Computed properties of Sr4Pd3AuZn4 (Pm)

Sr4Pd3AuZn4 was modelled from SrPdZn (Pnma) by replacing 25% of the Pd by Au in an ordered pattern.

How was it computed?
The DFT code relaxed the cell in r2SCAN, with the DFT code's soft PAW datasets, plane waves to 500 eV, Gaussian smearing of 0.1 eV. A copy was also relaxed with the hybrid HSE06 and PBEsol.

Computing times, on virtual CPUs of a shared AMD EPYC server
Method | k-points | One run
r2SCAN | 4×7×4 | 3.6 min on 1 CPU
PBEsol | 4×7×4 | 3.5 min on 1 CPU
r2SCAN+D3(BJ) | 4×7×4 | 2.2 min on 1 CPU
HSE06 | 4×7×4 | 2.2 min on 8 CPUs
One run is the wall time to compute the 12-atom cell from scratch, at fixed geometry with those k-points, plus any analysis of its bands, orbitals and charges, which differs between methods.

HSE06 tends to make a metal's bands too wide and its moments too large, so a GGA is often nearer to measurement. The density of states is a broadened average over interpolated bands, and can be 20% or more from the value at the Fermi level itself.

Where are the atoms?
data_Sr4Pd3AuZn4
_symmetry_space_group_name_H-M 'Pm'
_symmetry_Int_Tables_number 6
_cell_length_a 7.527
_cell_length_b 4.58
_cell_length_c 7.86
_cell_angle_alpha 90
_cell_angle_beta 90.07
_cell_angle_gamma 90
loop_
_atom_site_label
_atom_site_fract_x
_atom_site_fract_y
_atom_site_fract_z
Zn1 0.6706 0.5 0.9252
Zn2 0.3265 0 0.0826
Zn3 0.8286 0 0.4096
Zn4 0.1808 0.5 0.5834
Sr1 0.5047 0.5 0.3013
Sr2 0.4922 0 0.6974
Sr3 0.9937 0 0.8045
Sr4 0.0099 0.5 0.196
Au1 0.7999 0.5 0.5925
Pd1 0.1926 0 0.407
Pd2 0.692 0 0.0935
Pd3 0.3084 0.5 0.907

What does the calculation predict?
Property | Method and value
Formation energy (eV/atom) | r2SCAN gives −0.579, HSE06 gives −0.597, PBEsol gives −0.530
Volume per atom (Å³) | r2SCAN gives 22.58, HSE06 gives 23.23, PBEsol gives 21.85
Bulk modulus (GPa) | r2SCAN gives 58, PBEsol gives 61
Density of states within 0.4 eV of E_F (states/eV per atom) | r2SCAN gives 0.44, HSE06 gives 0.39, PBEsol gives 0.45

It has no band gap in r2SCAN. It has none in HSE06 either.

What is known of its stability?
At 0 K, PBEsol finds no imaginary vibration at the zone centre. Its r2SCAN energy of mixing from SrPdZn and SrAuZn in the Pnma structure is +3 meV/atom.